Relaxed structures: Ca2PtNi3

In Ca2PtNi3, one Ca atom in 8 was replaced by Ti, Sr or Ba. All runs used one cell of 24 atoms, in which the atoms and the lattice relaxed.

Ti substituting for Ca in Ca2PtNi3 (R-3m), 1 in 8, relaxed in r2SCAN:
{"group": "R3m", "cell": {"a": 10.041, "c": 12.837}, "sites": [["Ca", "3a", 0, 0, 0.6292], ["Ca", "9b", 0.1669, 0.3337, 0.7095], ["Ca", "9b", 0.1674, 0.3349, 0.9555], ["Ni", "9b", 0.0809, 0.1617, 0.17], ["Ni", "9b", 0.1674, 0.0837, 0.8315], ["Ni", "18c", 0.0957, 0.4271, 0.164], ["Pt", "3a", 0, 0, 0.9978], ["Pt", "9b", 0.0122, 0.5061, 0.9995], ["Ti", "3a", 0, 0, 0.3912]]}

Ti substituting for Ca in Ca2PtNi3 (R-3m), 1 in 8, relaxed in PBEsol:
{"group": "R3m", "cell": {"a": 9.994, "c": 12.706}, "sites": [["Ca", "3a", 0, 0, 0.6282], ["Ca", "9b", 0.1667, 0.3335, 0.7094], ["Ca", "9b", 0.167, 0.334, 0.9558], ["Ni", "9b", 0.081, 0.1619, 0.1702], ["Ni", "9b", 0.1675, 0.0838, 0.8315], ["Ni", "18c", 0.0949, 0.4262, 0.1643], ["Pt", "3a", 0, 0, 0.9982], ["Pt", "9b", 0.0119, 0.506, 0.9997], ["Ti", "3a", 0, 0, 0.3876]]}

Sr substituting for Ca in Ca2PtNi3 (R-3m), 1 in 8, relaxed in r2SCAN:
{"group": "R3m", "cell": {"a": 10.199, "c": 12.872}, "sites": [["Ca", "3a", 0, 0, 0.6256], ["Ca", "9b", 0.0016, 0.5008, 0.623], ["Ca", "9b", 0.1669, 0.3339, 0.7097], ["Ni", "9b", 0.0844, 0.1688, 0.1646], ["Ni", "9b", 0.1662, 0.0831, 0.8338], ["Ni", "18c", 0.0013, 0.2544, 0.5009], ["Pt", "3a", 0, 0, 0.0003], ["Pt", "9b", 0.1691, 0.3382, 0.3329], ["Sr", "3a", 0, 0, 0.377]]}

Sr substituting for Ca in Ca2PtNi3 (R-3m), 1 in 8, relaxed in PBEsol:
{"group": "R3m", "cell": {"a": 10.141, "c": 12.752}, "sites": [["Ca", "3a", 0, 0, 0.6256], ["Ca", "9b", 0.0015, 0.5007, 0.6233], ["Ca", "9b", 0.1669, 0.3338, 0.7095], ["Ni", "9b", 0.0843, 0.1685, 0.1649], ["Ni", "9b", 0.1661, 0.0831, 0.8338], ["Ni", "18c", 0.0012, 0.2539, 0.5007], ["Pt", "3a", 0, 0, 0.0003], ["Pt", "9b", 0.1689, 0.3378, 0.333], ["Sr", "3a", 0, 0, 0.3768]]}

Ba substituting for Ca in Ca2PtNi3 (R-3m), 1 in 8, relaxed in r2SCAN:
{"group": "R3m", "cell": {"a": 10.245, "c": 12.884}, "sites": [["Ba", "3a", 0, 0, 0.3789], ["Ca", "3a", 0, 0, 0.6276], ["Ca", "9b", 0.0021, 0.501, 0.6228], ["Ca", "9b", 0.1672, 0.3345, 0.7094], ["Ni", "9b", 0.0852, 0.1703, 0.1629], ["Ni", "9b", 0.1652, 0.0826, 0.8342], ["Ni", "18c", 0.0029, 0.2586, 0.5013], ["Pt", "3a", 0, 0, 0.0004], ["Pt", "9b", 0.1714, 0.3428, 0.3323]]}

Ba substituting for Ca in Ca2PtNi3 (R-3m), 1 in 8, relaxed in PBEsol:
{"group": "R3m", "cell": {"a": 10.179, "c": 12.762}, "sites": [["Ba", "3a", 0, 0, 0.3784], ["Ca", "3a", 0, 0, 0.6271], ["Ca", "9b", 0.0018, 0.5009, 0.6231], ["Ca", "9b", 0.1672, 0.3343, 0.7093], ["Ni", "9b", 0.0848, 0.1697, 0.1636], ["Ni", "9b", 0.1652, 0.0826, 0.8342], ["Ni", "18c", 0.0025, 0.2573, 0.501], ["Pt", "3a", 0, 0, 0.0004], ["Pt", "9b", 0.1709, 0.3418, 0.3325]]}
